Relaxed structures: Sr4Fe4O11

A uniaxial stress strained Sr4Fe4O11 along [001]. Positive strain is tensile. The atoms and the rest of the lattice relaxed, so that the only stress is the imposed one.

Sr4Fe4O11 (Cmmm), spin-polarized, relaxed in PBEsol (Quantum ESPRESSO):
{"group": "Cmmm", "cell": {"a": 7.521, "b": 10.83, "c": 5.394}, "sites": [["Fe", "4f", 0.25, 0.25, 0.5], ["Fe", "4g", 0.2455, 0.5, 0], ["O", "2b", 0, 0.5, 0], ["O", "4j", 0, 0.2667, 0.5], ["O", "16r", 0.2291, 0.1217, 0.2419], ["Sr", "2c", 0, 0.5, 0.5], ["Sr", "2d", 0, 0, 0.5], ["Sr", "4i", 0, 0.2588, 0]]}

Sr4Fe4O11 (Cmmm), -1% uniaxial strain along [001], spin-polarized, relaxed in r2SCAN (VASP):
{"group": "Cmmm", "cell": {"a": 7.691, "b": 10.993, "c": 5.413}, "sites": [["Fe", "4f", 0.25, 0.25, 0.5], ["Fe", "4g", 0.2483, 0.5, 0], ["O", "2b", 0, 0.5, 0], ["O", "4j", 0, 0.2701, 0.5], ["O", "16r", 0.2245, 0.1205, 0.2397], ["Sr", "2c", 0, 0.5, 0.5], ["Sr", "2d", 0, 0, 0.5], ["Sr", "4i", 0, 0.2603, 0]]}

Sr4Fe4O11 (Cmmm), -1% uniaxial strain along [001], spin-polarized, relaxed in PBEsol (Quantum ESPRESSO):
{"group": "Cmmm", "cell": {"a": 7.544, "b": 10.844, "c": 5.341}, "sites": [["Fe", "4f", 0.25, 0.25, 0.5], ["Fe", "4g", 0.2455, 0.5, 0], ["O", "2b", 0, 0.5, 0], ["O", "4j", 0, 0.267, 0.5], ["O", "16r", 0.229, 0.1219, 0.2427], ["Sr", "2c", 0, 0.5, 0.5], ["Sr", "2d", 0, 0, 0.5], ["Sr", "4i", 0, 0.259, 0]]}

Sr4Fe4O11 (Cmmm), -2% uniaxial strain along [001], spin-polarized, relaxed in r2SCAN (VASP):
{"group": "Cmmm", "cell": {"a": 7.713, "b": 11.016, "c": 5.358}, "sites": [["Fe", "4f", 0.25, 0.25, 0.5], ["Fe", "4g", 0.2481, 0.5, 0], ["O", "2b", 0, 0.5, 0], ["O", "4j", 0, 0.2704, 0.5], ["O", "16r", 0.2245, 0.1205, 0.2403], ["Sr", "2c", 0, 0.5, 0.5], ["Sr", "2d", 0, 0, 0.5], ["Sr", "4i", 0, 0.2604, 0]]}

Sr4Fe4O11 (Cmmm), -2% uniaxial strain along [001], spin-polarized, relaxed in PBEsol (Quantum ESPRESSO):
{"group": "Cmmm", "cell": {"a": 7.568, "b": 10.861, "c": 5.287}, "sites": [["Fe", "4f", 0.25, 0.25, 0.5], ["Fe", "4g", 0.2453, 0.5, 0], ["O", "2b", 0, 0.5, 0], ["O", "4j", 0, 0.2673, 0.5], ["O", "16r", 0.229, 0.122, 0.2434], ["Sr", "2c", 0, 0.5, 0.5], ["Sr", "2d", 0, 0, 0.5], ["Sr", "4i", 0, 0.2591, 0]]}

Sr4Fe4O11 (Cmmm), -3% uniaxial strain along [001], spin-polarized, relaxed in r2SCAN (VASP):
{"group": "Cmmm", "cell": {"a": 7.736, "b": 11.041, "c": 5.303}, "sites": [["Fe", "4f", 0.25, 0.25, 0.5], ["Fe", "4g", 0.2477, 0.5, 0], ["O", "2b", 0, 0.5, 0], ["O", "4j", 0, 0.2707, 0.5], ["O", "16r", 0.2244, 0.1204, 0.2409], ["Sr", "2c", 0, 0.5, 0.5], ["Sr", "2d", 0, 0, 0.5], ["Sr", "4i", 0, 0.2604, 0]]}

Sr4Fe4O11 (Cmmm), -3% uniaxial strain along [001], spin-polarized, relaxed in PBEsol (Quantum ESPRESSO):
{"group": "Cmmm", "cell": {"a": 7.591, "b": 10.882, "c": 5.233}, "sites": [["Fe", "4f", 0.25, 0.25, 0.5], ["Fe", "4g", 0.2451, 0.5, 0], ["O", "2b", 0, 0.5, 0], ["O", "4j", 0, 0.2676, 0.5], ["O", "16r", 0.229, 0.1222, 0.2441], ["Sr", "2c", 0, 0.5, 0.5], ["Sr", "2d", 0, 0, 0.5], ["Sr", "4i", 0, 0.2592, 0]]}

Sr4Fe4O11 (Cmmm), -3% uniaxial strain along [001], other dimensions held, spin-polarized, relaxed in r2SCAN (VASP):
{"group": "Cmmm", "cell": {"a": 7.67, "b": 10.971, "c": 5.303}, "sites": [["Fe", "4f", 0.25, 0.25, 0.5], ["Fe", "4g", 0.2489, 0.5, 0], ["O", "2b", 0, 0.5, 0], ["O", "4j", 0, 0.2707, 0.5], ["O", "16r", 0.2241, 0.1207, 0.2409], ["Sr", "2c", 0, 0.5, 0.5], ["Sr", "2d", 0, 0, 0.5], ["Sr", "4i", 0, 0.2607, 0]]}

Sr4Fe4O11 (Cmmm), -3% uniaxial strain along [001], other dimensions held, spin-polarized, relaxed in PBEsol (Quantum ESPRESSO):
{"group": "Cmmm", "cell": {"a": 7.52, "b": 10.831, "c": 5.233}, "sites": [["Fe", "4f", 0.25, 0.25, 0.5], ["Fe", "4g", 0.2464, 0.5, 0], ["O", "2b", 0, 0.5, 0], ["O", "4j", 0, 0.2677, 0.5], ["O", "16r", 0.2288, 0.1223, 0.244], ["Sr", "2c", 0, 0.5, 0.5], ["Sr", "2d", 0, 0, 0.5], ["Sr", "4i", 0, 0.2594, 0]]}
